Relaxed structures: MgTiRuIr

Biaxial strain was applied to MgTiRuIr in the (111) plane. Positive strain is tensile. The atoms and the rest of the lattice relaxed, so that the only stress is the imposed one.

MgTiRuIr (F-43m), relaxed in OFR2 (VASP):
{"group": "F-43m", "cell": {"a": 6.125}, "sites": [["Ir", "4c", 0.25, 0.25, 0.25], ["Mg", "4a", 0, 0, 0], ["Ru", "4d", 0.25, 0.25, 0.75], ["Ti", "4b", 0, 0, 0.5]]}

MgTiRuIr (F-43m), relaxed in r2SCAN+rVV10 (VASP):
{"group": "F-43m", "cell": {"a": 6.14}, "sites": [["Ir", "4c", 0.25, 0.25, 0.25], ["Mg", "4a", 0, 0, 0], ["Ru", "4d", 0.25, 0.25, 0.75], ["Ti", "4b", 0, 0, 0.5]]}

MgTiRuIr (F-43m), relaxed in HSE06 (our DFT code):
{"group": "F-43m", "cell": {"a": 6.126}, "sites": [["Ir", "4c", 0.25, 0.25, 0.25], ["Mg", "4a", 0, 0, 0], ["Ru", "4d", 0.25, 0.25, 0.75], ["Ti", "4b", 0, 0, 0.5]]}

MgTiRuIr (F-43m), -2% biaxial strain in the (111) plane, relaxed in r2SCAN (our DFT code):
{"group": "R3m", "cell": {"a": 4.261, "c": 10.854}, "sites": [["Ir", "3a", 0, 0, 0.7502], ["Mg", "3a", 0, 0, 0.9998], ["Ru", "3a", 0, 0, 0.2492], ["Ti", "3a", 0, 0, 0.5008]]}

MgTiRuIr (F-43m), -2% biaxial strain in the (111) plane, relaxed in PBEsol (our DFT code):
{"group": "R3m", "cell": {"a": 4.241, "c": 10.801}, "sites": [["Ir", "3a", 0, 0, 0.2498], ["Mg", "3a", 0, 0, 0.0003], ["Ru", "3a", 0, 0, 0.7509], ["Ti", "3a", 0, 0, 0.4991]]}

MgTiRuIr (F-43m), -2% biaxial strain in the (111) plane, relaxed in OFR2 (VASP):
{"group": "R3m", "cell": {"a": 4.245, "c": 10.811}, "sites": [["Ir", "3a", 0, 0, 0.7502], ["Mg", "3a", 0, 0, 0.9997], ["Ru", "3a", 0, 0, 0.2493], ["Ti", "3a", 0, 0, 0.5008]]}

MgTiRuIr (F-43m), -2% biaxial strain in the (111) plane, relaxed in r2SCAN+rVV10 (VASP):
{"group": "R3m", "cell": {"a": 4.254, "c": 10.837}, "sites": [["Ir", "3a", 0, 0, 0.2499], ["Mg", "3a", 0, 0, 0.0003], ["Ru", "3a", 0, 0, 0.7506], ["Ti", "3a", 0, 0, 0.4992]]}

MgTiRuIr (F-43m), -2% biaxial strain in the (111) plane, relaxed in HSE06 (our DFT code):
{"group": "R3m", "cell": {"a": 4.245, "c": 10.815}, "sites": [["Ir", "3a", 0, 0, 0.25], ["Mg", "3a", 0, 0, 0.0003], ["Ru", "3a", 0, 0, 0.7505], ["Ti", "3a", 0, 0, 0.4992]]}

MgTiRuIr (F-43m), -1% biaxial strain in the (111) plane, relaxed in r2SCAN (our DFT code):
{"group": "R3m", "cell": {"a": 4.304, "c": 10.748}, "sites": [["Ir", "3a", 0, 0, 0.7501], ["Mg", "3a", 0, 0, 0.9999], ["Ru", "3a", 0, 0, 0.2496], ["Ti", "3a", 0, 0, 0.5004]]}

MgTiRuIr (F-43m), -1% biaxial strain in the (111) plane, relaxed in PBEsol (our DFT code):
{"group": "R3m", "cell": {"a": 4.284, "c": 10.697}, "sites": [["Ir", "3a", 0, 0, 0.2499], ["Mg", "3a", 0, 0, 0.0001], ["Ru", "3a", 0, 0, 0.7505], ["Ti", "3a", 0, 0, 0.4995]]}

MgTiRuIr (F-43m), -1% biaxial strain in the (111) plane, relaxed in OFR2 (VASP):
{"group": "R3m", "cell": {"a": 4.288, "c": 10.706}, "sites": [["Ir", "3a", 0, 0, 0.2499], ["Mg", "3a", 0, 0, 0.0001], ["Ru", "3a", 0, 0, 0.7504], ["Ti", "3a", 0, 0, 0.4996]]}

MgTiRuIr (F-43m), -1% biaxial strain in the (111) plane, relaxed in r2SCAN+rVV10 (VASP):
{"group": "R3m", "cell": {"a": 4.298, "c": 10.731}, "sites": [["Ir", "3a", 0, 0, 0.25], ["Mg", "3a", 0, 0, 0.0001], ["Ru", "3a", 0, 0, 0.7503], ["Ti", "3a", 0, 0, 0.4996]]}

MgTiRuIr (F-43m), -1% biaxial strain in the (111) plane, relaxed in HSE06 (our DFT code):
{"group": "R3m", "cell": {"a": 4.289, "c": 10.709}, "sites": [["Ir", "3a", 0, 0, 0.25], ["Mg", "3a", 0, 0, 0.0002], ["Ru", "3a", 0, 0, 0.7503], ["Ti", "3a", 0, 0, 0.4996]]}

MgTiRuIr (F-43m), +1% biaxial strain in the (111) plane, relaxed in r2SCAN (our DFT code):
{"group": "R3m", "cell": {"a": 4.391, "c": 10.56}, "sites": [["Ir", "3a", 0, 0, 0.7499], ["Mg", "3a", 0, 0, 0.0001], ["Ru", "3a", 0, 0, 0.2504], ["Ti", "3a", 0, 0, 0.4995]]}

MgTiRuIr (F-43m), +1% biaxial strain in the (111) plane, relaxed in PBEsol (our DFT code):
{"group": "R3m", "cell": {"a": 4.371, "c": 10.512}, "sites": [["Ir", "3a", 0, 0, 0.2502], ["Mg", "3a", 0, 0, 0.9999], ["Ru", "3a", 0, 0, 0.7495], ["Ti", "3a", 0, 0, 0.5005]]}

MgTiRuIr (F-43m), +1% biaxial strain in the (111) plane, relaxed in OFR2 (VASP):
{"group": "R3m", "cell": {"a": 4.375, "c": 10.521}, "sites": [["Ir", "3a", 0, 0, 0.2501], ["Mg", "3a", 0, 0, 0.9999], ["Ru", "3a", 0, 0, 0.7496], ["Ti", "3a", 0, 0, 0.5004]]}

MgTiRuIr (F-43m), +1% biaxial strain in the (111) plane, relaxed in r2SCAN+rVV10 (VASP):
{"group": "R3m", "cell": {"a": 4.385, "c": 10.544}, "sites": [["Ir", "3a", 0, 0, 0.2501], ["Mg", "3a", 0, 0, 0.9999], ["Ru", "3a", 0, 0, 0.7496], ["Ti", "3a", 0, 0, 0.5004]]}

MgTiRuIr (F-43m), +1% biaxial strain in the (111) plane, relaxed in HSE06 (our DFT code):
{"group": "R3m", "cell": {"a": 4.375, "c": 10.522}, "sites": [["Ir", "3a", 0, 0, 0.2501], ["Mg", "3a", 0, 0, 0.9998], ["Ru", "3a", 0, 0, 0.7497], ["Ti", "3a", 0, 0, 0.5004]]}

MgTiRuIr (F-43m), +2% biaxial strain in the (111) plane, relaxed in r2SCAN (our DFT code):
{"group": "R3m", "cell": {"a": 4.435, "c": 10.477}, "sites": [["Ir", "3a", 0, 0, 0.7497], ["Mg", "3a", 0, 0, 0.0003], ["Ru", "3a", 0, 0, 0.2509], ["Ti", "3a", 0, 0, 0.4991]]}

MgTiRuIr (F-43m), +2% biaxial strain in the (111) plane, relaxed in PBEsol (our DFT code):
{"group": "R3m", "cell": {"a": 4.414, "c": 10.431}, "sites": [["Ir", "3a", 0, 0, 0.7496], ["Mg", "3a", 0, 0, 0.0003], ["Ru", "3a", 0, 0, 0.2511], ["Ti", "3a", 0, 0, 0.499]]}

MgTiRuIr (F-43m), +2% biaxial strain in the (111) plane, relaxed in OFR2 (VASP):
{"group": "R3m", "cell": {"a": 4.418, "c": 10.44}, "sites": [["Ir", "3a", 0, 0, 0.2503], ["Mg", "3a", 0, 0, 0.9997], ["Ru", "3a", 0, 0, 0.7491], ["Ti", "3a", 0, 0, 0.5009]]}

MgTiRuIr (F-43m), +2% biaxial strain in the (111) plane, relaxed in r2SCAN+rVV10 (VASP):
{"group": "R3m", "cell": {"a": 4.428, "c": 10.462}, "sites": [["Ir", "3a", 0, 0, 0.2502], ["Mg", "3a", 0, 0, 0.9997], ["Ru", "3a", 0, 0, 0.7492], ["Ti", "3a", 0, 0, 0.5009]]}

MgTiRuIr (F-43m), +2% biaxial strain in the (111) plane, relaxed in HSE06 (our DFT code):
{"group": "R3m", "cell": {"a": 4.419, "c": 10.44}, "sites": [["Ir", "3a", 0, 0, 0.2502], ["Mg", "3a", 0, 0, 0.9997], ["Ru", "3a", 0, 0, 0.7492], ["Ti", "3a", 0, 0, 0.5009]]}

MgTiRuIr (F-43m), +2% biaxial strain in the (111) plane, other dimensions held, relaxed in r2SCAN (our DFT code):
{"group": "R3m", "cell": {"a": 4.435, "c": 10.65}, "sites": [["Ir", "3a", 0, 0, 0.7498], ["Mg", "3a", 0, 0, 0.0001], ["Ru", "3a", 0, 0, 0.2506], ["Ti", "3a", 0, 0, 0.4995]]}

MgTiRuIr (F-43m), +2% biaxial strain in the (111) plane, other dimensions held, relaxed in PBEsol (our DFT code):
{"group": "R3m", "cell": {"a": 4.414, "c": 10.6}, "sites": [["Ir", "3a", 0, 0, 0.7497], ["Mg", "3a", 0, 0, 0.0001], ["Ru", "3a", 0, 0, 0.2507], ["Ti", "3a", 0, 0, 0.4994]]}

MgTiRuIr (F-43m), +2% biaxial strain in the (111) plane, other dimensions held, relaxed in OFR2 (VASP):
{"group": "R3m", "cell": {"a": 4.418, "c": 10.61}, "sites": [["Ir", "3a", 0, 0, 0.2502], ["Mg", "3a", 0, 0, 0.9999], ["Ru", "3a", 0, 0, 0.7494], ["Ti", "3a", 0, 0, 0.5005]]}

MgTiRuIr (F-43m), +2% biaxial strain in the (111) plane, other dimensions held, relaxed in r2SCAN+rVV10 (VASP):
{"group": "R3m", "cell": {"a": 4.428, "c": 10.634}, "sites": [["Ir", "3a", 0, 0, 0.2502], ["Mg", "3a", 0, 0, 0.9999], ["Ru", "3a", 0, 0, 0.7495], ["Ti", "3a", 0, 0, 0.5005]]}

MgTiRuIr (F-43m), +2% biaxial strain in the (111) plane, other dimensions held, relaxed in HSE06 (our DFT code):
{"group": "R3m", "cell": {"a": 4.419, "c": 10.611}, "sites": [["Ir", "3a", 0, 0, 0.2501], ["Mg", "3a", 0, 0, 0.9998], ["Ru", "3a", 0, 0, 0.7496], ["Ti", "3a", 0, 0, 0.5005]]}
